Computed properties of LaNiPt4 (Cmmm)

LaNiPt4 was built from LaNi5 (P6/mmm) by replacing 80% of the Ni by Pt in an ordered pattern.

How was it computed?
GPAW relaxed the cell in PBE, with GPAW's PBE PAW data sets, plane waves to 600 eV, Gaussian smearing of 0.1 eV. A copy was also relaxed with the machine-learned potential SevenNet-l3i5.

Computing times, on virtual CPUs of a shared server
Method | k-points | One run
PBE (GPAW) | 8×8×9 | 2.3 min on 8 CPUs
r2SCAN (VASP) | 8×8×9 | not given
SevenNet-l3i5 | n/a | under 1 s on 1 CPU
One run is the wall time to compute the 6-atom cell from scratch, at fixed geometry with those k-points, plus any analysis of its bands, orbitals and charges, which differs between methods.

The density of states is a broadened average over interpolated bands, and can be 20% or more from the value at the Fermi level itself. The properties listed below are for a state with no moment on Ni.

Where are the atoms?
The crystal is orthorhombic, Cmmm (No. 65), with a = 5.519 Å, b = 9.020 Å, c = 4.364 Å. Its sites are Pt 4f (1/4, 1/4, 1/2), 4i (0, 0.342, 0); Ni 2c (0, 1/2, 1/2); La 2a (0, 0, 0).

What is known of its stability?
At 0 K, local-orbital PBEsol in the program CP2K finds no imaginary vibration at the zone centre. Its PBE energy of mixing from LaNi5 and LaPt5 in the P6/mmm structure is −40 meV/atom.

What does the calculation predict?
Formation energy (eV/atom): PBE gives −0.688, SevenNet-l3i5 gives −0.714
Volume per atom (Å³): PBE gives 18.11, SevenNet-l3i5 gives 18.19
Bulk modulus (GPa): SevenNet-l3i5 gives 163
Density of states within 0.4 eV of E_F (states/eV per atom): PBE gives 0.85

It has no band gap in PBE, and the states at the Fermi level are mainly Pt d and Ni d.